Crystal record: Pb5Ge7 (C2)

Pb5Ge7 was derived from Sn5Ge7 (C2; itself made from Ge by substitution) by replacing Sn by Pb.

VASP relaxed the cell in r2SCAN, with PBE PAW potentials (Ge_d, Pb_d), a 500 eV cutoff, Gaussian smearing of 0.1 eV. A copy was also relaxed with PBEsol (VASP) and the machine-learned potential PET-OMat-S.

Computing times, on virtual CPUs of a shared Intel Xeon server
Method | k-points | One run
r2SCAN (VASP) | 5×5×4 | not given
r2SCAN (GPAW) | 5×5×4 | 11 min on 8 CPUs
PBEsol (VASP) | 5×5×4 | not given
PET-OMat-S | n/a | under 1 s on 1 CPU
One run is the wall time to compute the 12-atom cell from scratch, at fixed geometry with those k-points, plus any analysis of its bands, orbitals and charges, which differs between methods.

An atom moved by 1.0 Å as the cell relaxed, so its bonds may not be those that it was built with. A machine-learned potential finds that this structure, once disturbed, distorts and gains at least 5 meV per atom. The density of states is a broadened average over interpolated bands, and can be 20% or more from the value at the Fermi level itself.

data_Pb5Ge7
_symmetry_space_group_name_H-M 'C2'
_symmetry_Int_Tables_number 5
_cell_length_a 9.447
_cell_length_b 9.364
_cell_length_c 7.06
_cell_angle_alpha 90
_cell_angle_beta 92.36
_cell_angle_gamma 90
loop_
_atom_site_label
_atom_site_fract_x
_atom_site_fract_y
_atom_site_fract_z
Ge1 0.3852 0.0366 0.244
Ge2 0 0.101 0.5
Ge3 0.3874 0.1808 0.6086
Ge4 0.2891 0.4398 0.5203
Pb1 0 0.7907 0
Pb2 0.3149 0.5828 0.0957
Pb3 0.093 0.3141 0.2297

Property | Method and value
Formation energy (eV/atom) | r2SCAN gives 0.260, PBEsol gives 0.198, PET-OMat-S gives 0.206
Volume per atom (Å³) | r2SCAN gives 26.00, PBEsol gives 25.12, PET-OMat-S gives 26.66
Bulk modulus (GPa) | PET-OMat-S gives 40
Density of states within 0.4 eV of E_F (states/eV per atom) | r2SCAN gives 0.41, PBEsol gives 0.44

It has no band gap in r2SCAN, and the states at the Fermi level are mainly Ge p and Pb p. RevTPSS in the program VASP has no result, as it relaxes the crystal to another structure.

At 0 K, PET-OMat-S finds no imaginary vibration at the zone centre. In r2SCAN it is unstable against its elements.